Relaxed structures: NiO

Films of NiO with (001) faces were cut to different thicknesses. Each has the bulk's composition, and bare surfaces. The in-plane lattice was held at the bulk's, and all atoms relaxed.

The (001) surface of NiO (Fm-3m), 6.1 Å film, spin-polarized, not the ground state, relaxed in PBEsol (GPAW):
6
Lattice="2.9112 0 0 0 2.9112 0 0 0 17.0966" pbc="T T F"
Ni 1.456 1.456 6.444
O 0 0 6.594
Ni 0 0 8.548
O 1.456 1.456 8.548
O 0 0 10.502
Ni 1.456 1.456 10.652

The (001) surface of NiO (Fm-3m), 10.2 Å film, spin-polarized, not the ground state, relaxed in PBEsol (GPAW) (doubtful):
10
Lattice="2.9112 0 0 0 2.9112 0 0 0 21.1932" pbc="T T F"
Ni 1.456 1.456 6.405
O 0 0 6.516
Ni 0 0 8.481
O 1.456 1.456 8.663
O 0 0 10.597
Ni 1.456 1.456 10.597
O 1.456 1.456 12.53
Ni 0 0 12.712
O 0 0 14.677
Ni 1.456 1.456 14.788
